Relaxed structures: Y2In2Se5S

A uniaxial stress strained Y2In2Se5S along [001]. Positive strain is tensile. Indices refer to the conventional cell of the ordered crystal (Cm). On the hexagonal axes of the simpler crystal in which S and Se aren't told apart, [001] is of the type <10-10>. The atoms and the rest of the lattice relaxed, so that the only stress is the imposed one.

Y2In2Se5S (Cm), relaxed in vdW-DF3-opt2 (Quantum ESPRESSO):
{"group": "Cm", "cell": {"a": 20.341, "b": 4.123, "c": 7.134, "beta": 110.49}, "sites": [["In", "2a", 0.2806, 0, 0.6161], ["In", "2a", 0.2812, 0.5, 0.1111], ["S", "2a", 0.2298, 0.5, 0.7297], ["Se", "2a", 0.0784, 0.5, 0.2456], ["Se", "2a", 0.0789, 0, 0.7452], ["Se", "2a", 0.2196, 0, 0.2188], ["Se", "2a", 0.4152, 0, 0.7493], ["Se", "2a", 0.4156, 0.5, 0.2495], ["Y", "2a", 0.0035, 0, 0.0032], ["Y", "2a", 0.0037, 0.5, 0.5048]]}

Y2In2Se5S (Cm), relaxed in LDA (CP2K):
{"group": "Cm", "cell": {"a": 19.955, "b": 4.055, "c": 7.016, "beta": 110.55}, "sites": [["In", "2a", 0.2799, 0, 0.6155], ["In", "2a", 0.2806, 0.5, 0.1102], ["S", "2a", 0.2281, 0.5, 0.7279], ["Se", "2a", 0.0798, 0.5, 0.2473], ["Se", "2a", 0.0803, 0, 0.7464], ["Se", "2a", 0.2181, 0, 0.2171], ["Se", "2a", 0.4156, 0, 0.75], ["Se", "2a", 0.4161, 0.5, 0.25], ["Y", "2a", 0.0039, 0, 0.0036], ["Y", "2a", 0.0041, 0.5, 0.5053]]}

Y2In2Se5S (Cm), -1.5% uniaxial strain along [001], relaxed in r2SCAN+D3(BJ) (our DFT code):
{"group": "Cm", "cell": {"a": 20.423, "b": 4.14, "c": 7.016, "beta": 109.4}, "sites": [["In", "2a", 0.2821, 0, 0.6161], ["In", "2a", 0.2828, 0.5, 0.1112], ["S", "2a", 0.2334, 0.5, 0.7311], ["Se", "2a", 0.0761, 0.5, 0.2389], ["Se", "2a", 0.0767, 0, 0.7389], ["Se", "2a", 0.2234, 0, 0.2208], ["Se", "2a", 0.4136, 0, 0.7541], ["Se", "2a", 0.4139, 0.5, 0.2545], ["Y", "2a", 0.0021, 0, 0.0031], ["Y", "2a", 0.0025, 0.5, 0.5045]]}

Y2In2Se5S (Cm), -1.5% uniaxial strain along [001], relaxed in rVV10 (our DFT code):
{"group": "Cm", "cell": {"a": 20.449, "b": 4.201, "c": 7.121, "beta": 109.79}, "sites": [["In", "2a", 0.2804, 0, 0.6148], ["In", "2a", 0.2811, 0.5, 0.1101], ["S", "2a", 0.2297, 0.5, 0.7279], ["Se", "2a", 0.0786, 0.5, 0.2417], ["Se", "2a", 0.0793, 0, 0.7416], ["Se", "2a", 0.2192, 0, 0.2166], ["Se", "2a", 0.4151, 0, 0.755], ["Se", "2a", 0.4156, 0.5, 0.2555], ["Y", "2a", 0.0035, 0, 0.0041], ["Y", "2a", 0.0041, 0.5, 0.506]]}

Y2In2Se5S (Cm), -1.5% uniaxial strain along [001], relaxed in r2SCAN+D3(BJ)-ATM (our DFT code):
{"group": "Cm", "cell": {"a": 20.491, "b": 4.144, "c": 7.023, "beta": 109.36}, "sites": [["In", "2a", 0.2825, 0, 0.6165], ["In", "2a", 0.2831, 0.5, 0.1117], ["S", "2a", 0.234, 0.5, 0.7317], ["Se", "2a", 0.0755, 0.5, 0.2383], ["Se", "2a", 0.0761, 0, 0.7384], ["Se", "2a", 0.2239, 0, 0.2214], ["Se", "2a", 0.4136, 0, 0.7539], ["Se", "2a", 0.4139, 0.5, 0.2544], ["Y", "2a", 0.0018, 0, 0.0028], ["Y", "2a", 0.0022, 0.5, 0.5041]]}

Y2In2Se5S (Cm), -1.5% uniaxial strain along [001], relaxed in HSE06+D3(BJ) (our DFT code):
{"group": "Cm", "cell": {"a": 19.971, "b": 4.098, "c": 6.947, "beta": 109.63}, "sites": [["In", "2a", 0.2798, 0, 0.6131], ["In", "2a", 0.2807, 0.5, 0.1087], ["S", "2a", 0.2307, 0.5, 0.7278], ["Se", "2a", 0.0796, 0.5, 0.2428], ["Se", "2a", 0.0803, 0, 0.7424], ["Se", "2a", 0.2204, 0, 0.2171], ["Se", "2a", 0.4136, 0, 0.7548], ["Se", "2a", 0.4141, 0.5, 0.2555], ["Y", "2a", 0.0034, 0, 0.0046], ["Y", "2a", 0.0039, 0.5, 0.5064]]}

Y2In2Se5S (Cm), -1.5% uniaxial strain along [001], relaxed in LDA (CP2K):
{"group": "Cm", "cell": {"a": 19.939, "b": 4.077, "c": 6.911, "beta": 109.67}, "sites": [["In", "2a", 0.2804, 0, 0.6143], ["In", "2a", 0.2812, 0.5, 0.1098], ["S", "2a", 0.2283, 0.5, 0.7259], ["Se", "2a", 0.0797, 0.5, 0.243], ["Se", "2a", 0.0803, 0, 0.7425], ["Se", "2a", 0.2181, 0, 0.2151], ["Se", "2a", 0.4153, 0, 0.7559], ["Se", "2a", 0.4158, 0.5, 0.2561], ["Y", "2a", 0.0036, 0, 0.0044], ["Y", "2a", 0.0039, 0.5, 0.5062]]}

Y2In2Se5S (Cm), -3% uniaxial strain along [001], relaxed in r2SCAN+D3(BJ) (our DFT code):
{"group": "Cm", "cell": {"a": 20.344, "b": 4.169, "c": 6.91, "beta": 108.28}, "sites": [["In", "2a", 0.2825, 0, 0.6137], ["In", "2a", 0.2832, 0.5, 0.1094], ["S", "2a", 0.2335, 0.5, 0.7284], ["Se", "2a", 0.0761, 0.5, 0.2337], ["Se", "2a", 0.0767, 0, 0.734], ["Se", "2a", 0.2234, 0, 0.2183], ["Se", "2a", 0.4133, 0, 0.7624], ["Se", "2a", 0.4136, 0.5, 0.263], ["Y", "2a", 0.0018, 0, 0.0045], ["Y", "2a", 0.0024, 0.5, 0.506]]}

Y2In2Se5S (Cm), -3% uniaxial strain along [001], relaxed in rVV10 (our DFT code):
{"group": "Cm", "cell": {"a": 20.389, "b": 4.23, "c": 7.014, "beta": 108.77}, "sites": [["In", "2a", 0.2808, 0, 0.6123], ["In", "2a", 0.2816, 0.5, 0.1082], ["S", "2a", 0.2299, 0.5, 0.7249], ["Se", "2a", 0.0785, 0.5, 0.2371], ["Se", "2a", 0.0793, 0, 0.7373], ["Se", "2a", 0.2192, 0, 0.2137], ["Se", "2a", 0.4148, 0, 0.7629], ["Se", "2a", 0.4152, 0.5, 0.2635], ["Y", "2a", 0.0033, 0, 0.0057], ["Y", "2a", 0.0039, 0.5, 0.5077]]}

Y2In2Se5S (Cm), -3% uniaxial strain along [001], relaxed in r2SCAN+D3(BJ)-ATM (our DFT code):
{"group": "Cm", "cell": {"a": 20.413, "b": 4.173, "c": 6.917, "beta": 108.25}, "sites": [["In", "2a", 0.2829, 0, 0.6141], ["In", "2a", 0.2836, 0.5, 0.1098], ["S", "2a", 0.234, 0.5, 0.729], ["Se", "2a", 0.0755, 0.5, 0.2331], ["Se", "2a", 0.0761, 0, 0.7334], ["Se", "2a", 0.2239, 0, 0.2189], ["Se", "2a", 0.4132, 0, 0.7622], ["Se", "2a", 0.4136, 0.5, 0.2628], ["Y", "2a", 0.0016, 0, 0.0042], ["Y", "2a", 0.0021, 0.5, 0.5057]]}

Y2In2Se5S (Cm), -3% uniaxial strain along [001], relaxed in HSE06+D3(BJ) (our DFT code):
{"group": "Cm", "cell": {"a": 19.877, "b": 4.129, "c": 6.842, "beta": 108.46}, "sites": [["In", "2a", 0.2802, 0, 0.6094], ["In", "2a", 0.2812, 0.5, 0.1055], ["S", "2a", 0.2307, 0.5, 0.7239], ["Se", "2a", 0.0795, 0.5, 0.2378], ["Se", "2a", 0.0804, 0, 0.7378], ["Se", "2a", 0.2204, 0, 0.2134], ["Se", "2a", 0.4133, 0, 0.7645], ["Se", "2a", 0.4138, 0.5, 0.2654], ["Y", "2a", 0.0032, 0, 0.0068], ["Y", "2a", 0.0038, 0.5, 0.5087]]}

Y2In2Se5S (Cm), -3% uniaxial strain along [001], relaxed in LDA (CP2K):
{"group": "Cm", "cell": {"a": 19.885, "b": 4.105, "c": 6.806, "beta": 108.65}, "sites": [["In", "2a", 0.2808, 0, 0.6119], ["In", "2a", 0.2817, 0.5, 0.108], ["S", "2a", 0.2285, 0.5, 0.723], ["Se", "2a", 0.0796, 0.5, 0.2382], ["Se", "2a", 0.0803, 0, 0.738], ["Se", "2a", 0.2182, 0, 0.2122], ["Se", "2a", 0.4149, 0, 0.7639], ["Se", "2a", 0.4154, 0.5, 0.2644], ["Y", "2a", 0.0033, 0, 0.0059], ["Y", "2a", 0.0038, 0.5, 0.5078]]}

Y2In2Se5S (Cm), -4.5% uniaxial strain along [001], relaxed in r2SCAN+D3(BJ) (our DFT code):
{"group": "Cm", "cell": {"a": 20.206, "b": 4.206, "c": 6.806, "beta": 106.89}, "sites": [["In", "2a", 0.2831, 0, 0.6094], ["In", "2a", 0.2839, 0.5, 0.1055], ["S", "2a", 0.2337, 0.5, 0.7244], ["Se", "2a", 0.0759, 0.5, 0.2274], ["Se", "2a", 0.0767, 0, 0.728], ["Se", "2a", 0.2236, 0, 0.2146], ["Se", "2a", 0.4128, 0, 0.774], ["Se", "2a", 0.4131, 0.5, 0.2747], ["Y", "2a", 0.0016, 0, 0.0069], ["Y", "2a", 0.0022, 0.5, 0.5085]]}

Y2In2Se5S (Cm), -4.5% uniaxial strain along [001], relaxed in rVV10 (our DFT code):
{"group": "Cm", "cell": {"a": 20.283, "b": 4.266, "c": 6.906, "beta": 107.58}, "sites": [["In", "2a", 0.2813, 0, 0.6092], ["In", "2a", 0.2821, 0.5, 0.1056], ["S", "2a", 0.2301, 0.5, 0.7216], ["Se", "2a", 0.0784, 0.5, 0.2314], ["Se", "2a", 0.0793, 0, 0.7317], ["Se", "2a", 0.2193, 0, 0.2105], ["Se", "2a", 0.4143, 0, 0.7727], ["Se", "2a", 0.4148, 0.5, 0.2734], ["Y", "2a", 0.003, 0, 0.0076], ["Y", "2a", 0.0038, 0.5, 0.5097]]}

Y2In2Se5S (Cm), -4.5% uniaxial strain along [001], relaxed in vdW-DF3-opt2 (Quantum ESPRESSO):
{"group": "Cm", "cell": {"a": 20.119, "b": 4.213, "c": 6.816, "beta": 107.21}, "sites": [["In", "2a", 0.2821, 0, 0.6067], ["In", "2a", 0.2829, 0.5, 0.1033], ["S", "2a", 0.2305, 0.5, 0.7195], ["Se", "2a", 0.078, 0.5, 0.231], ["Se", "2a", 0.0788, 0, 0.7313], ["Se", "2a", 0.22, 0, 0.2089], ["Se", "2a", 0.414, 0, 0.7763], ["Se", "2a", 0.4144, 0.5, 0.2768], ["Y", "2a", 0.0026, 0, 0.0088], ["Y", "2a", 0.0032, 0.5, 0.5107]]}

Y2In2Se5S (Cm), -4.5% uniaxial strain along [001], relaxed in r2SCAN+D3(BJ)-ATM (our DFT code):
{"group": "Cm", "cell": {"a": 20.276, "b": 4.21, "c": 6.812, "beta": 106.84}, "sites": [["In", "2a", 0.2835, 0, 0.6102], ["In", "2a", 0.2842, 0.5, 0.1063], ["S", "2a", 0.2343, 0.5, 0.7254], ["Se", "2a", 0.0753, 0.5, 0.2266], ["Se", "2a", 0.0761, 0, 0.7272], ["Se", "2a", 0.2241, 0, 0.2156], ["Se", "2a", 0.4127, 0, 0.7736], ["Se", "2a", 0.4131, 0.5, 0.2742], ["Y", "2a", 0.0013, 0, 0.0063], ["Y", "2a", 0.0019, 0.5, 0.5079]]}

Y2In2Se5S (Cm), -4.5% uniaxial strain along [001], relaxed in HSE06+D3(BJ) (our DFT code):
{"group": "Cm", "cell": {"a": 19.708, "b": 4.169, "c": 6.739, "beta": 106.95}, "sites": [["In", "2a", 0.2809, 0, 0.6031], ["In", "2a", 0.282, 0.5, 0.0995], ["S", "2a", 0.2311, 0.5, 0.7181], ["Se", "2a", 0.0793, 0.5, 0.2319], ["Se", "2a", 0.0803, 0, 0.7321], ["Se", "2a", 0.2207, 0, 0.2079], ["Se", "2a", 0.4126, 0, 0.7785], ["Se", "2a", 0.4131, 0.5, 0.2794], ["Y", "2a", 0.0029, 0, 0.0104], ["Y", "2a", 0.0036, 0.5, 0.5124]]}

Y2In2Se5S (Cm), -4.5% uniaxial strain along [001], relaxed in LDA (CP2K):
{"group": "Cm", "cell": {"a": 19.777, "b": 4.14, "c": 6.702, "beta": 107.41}, "sites": [["In", "2a", 0.2814, 0, 0.608], ["In", "2a", 0.2823, 0.5, 0.1046], ["S", "2a", 0.2288, 0.5, 0.719], ["Se", "2a", 0.0794, 0.5, 0.2324], ["Se", "2a", 0.0802, 0, 0.7324], ["Se", "2a", 0.2184, 0, 0.2083], ["Se", "2a", 0.4145, 0, 0.7748], ["Se", "2a", 0.415, 0.5, 0.2754], ["Y", "2a", 0.003, 0, 0.0082], ["Y", "2a", 0.0036, 0.5, 0.5101]]}

Y2In2Se5S (Cm), -4.5% uniaxial strain along [001], other dimensions held, relaxed in r2SCAN+D3(BJ) (our DFT code):
{"group": "Cm", "cell": {"a": 20.353, "b": 4.115, "c": 6.802, "beta": 109.49}, "sites": [["In", "2a", 0.2817, 0, 0.6136], ["In", "2a", 0.2824, 0.5, 0.1098], ["S", "2a", 0.231, 0.5, 0.7225], ["Se", "2a", 0.0788, 0.5, 0.2426], ["Se", "2a", 0.0793, 0, 0.7417], ["Se", "2a", 0.2211, 0, 0.2121], ["Se", "2a", 0.4131, 0, 0.7584], ["Se", "2a", 0.4135, 0.5, 0.2586], ["Y", "2a", 0.0027, 0, 0.0065], ["Y", "2a", 0.003, 0.5, 0.5076]]}

Y2In2Se5S (Cm), -4.5% uniaxial strain along [001], other dimensions held, relaxed in rVV10 (our DFT code):
{"group": "Cm", "cell": {"a": 20.36, "b": 4.178, "c": 6.904, "beta": 109.79}, "sites": [["In", "2a", 0.28, 0, 0.6133], ["In", "2a", 0.2808, 0.5, 0.1096], ["S", "2a", 0.2277, 0.5, 0.7209], ["Se", "2a", 0.0811, 0.5, 0.2442], ["Se", "2a", 0.0817, 0, 0.7429], ["Se", "2a", 0.2172, 0, 0.2094], ["Se", "2a", 0.4146, 0, 0.759], ["Se", "2a", 0.415, 0.5, 0.2591], ["Y", "2a", 0.0041, 0, 0.0066], ["Y", "2a", 0.0044, 0.5, 0.5083]]}

Y2In2Se5S (Cm), -4.5% uniaxial strain along [001], other dimensions held, relaxed in r2SCAN+D3(BJ)-ATM (our DFT code):
{"group": "Cm", "cell": {"a": 20.42, "b": 4.119, "c": 6.809, "beta": 109.44}, "sites": [["In", "2a", 0.2821, 0, 0.6135], ["In", "2a", 0.2827, 0.5, 0.1097], ["S", "2a", 0.2315, 0.5, 0.7226], ["Se", "2a", 0.0783, 0.5, 0.2423], ["Se", "2a", 0.0787, 0, 0.7415], ["Se", "2a", 0.2216, 0, 0.2122], ["Se", "2a", 0.4131, 0, 0.7585], ["Se", "2a", 0.4134, 0.5, 0.2588], ["Y", "2a", 0.0025, 0, 0.0065], ["Y", "2a", 0.0027, 0.5, 0.5076]]}

Y2In2Se5S (Cm), -4.5% uniaxial strain along [001], other dimensions held, relaxed in HSE06+D3(BJ) (our DFT code):
{"group": "Cm", "cell": {"a": 19.908, "b": 4.073, "c": 6.735, "beta": 109.74}, "sites": [["In", "2a", 0.2795, 0, 0.6136], ["In", "2a", 0.2804, 0.5, 0.1101], ["S", "2a", 0.2283, 0.5, 0.7218], ["Se", "2a", 0.0821, 0.5, 0.2448], ["Se", "2a", 0.0827, 0, 0.7431], ["Se", "2a", 0.2182, 0, 0.211], ["Se", "2a", 0.4132, 0, 0.7575], ["Se", "2a", 0.4137, 0.5, 0.2577], ["Y", "2a", 0.0041, 0, 0.0061], ["Y", "2a", 0.0043, 0.5, 0.5077]]}

Y2In2Se5S (Cm), -4.5% uniaxial strain along [001], other dimensions held, relaxed in LDA (CP2K):
{"group": "Cm", "cell": {"a": 19.844, "b": 4.055, "c": 6.7, "beta": 109.69}, "sites": [["In", "2a", 0.2799, 0, 0.6137], ["In", "2a", 0.2807, 0.5, 0.1101], ["S", "2a", 0.2259, 0.5, 0.7192], ["Se", "2a", 0.0824, 0.5, 0.2453], ["Se", "2a", 0.0829, 0, 0.7434], ["Se", "2a", 0.2159, 0, 0.2082], ["Se", "2a", 0.4148, 0, 0.7595], ["Se", "2a", 0.4153, 0.5, 0.2593], ["Y", "2a", 0.0043, 0, 0.0065], ["Y", "2a", 0.0044, 0.5, 0.5081]]}
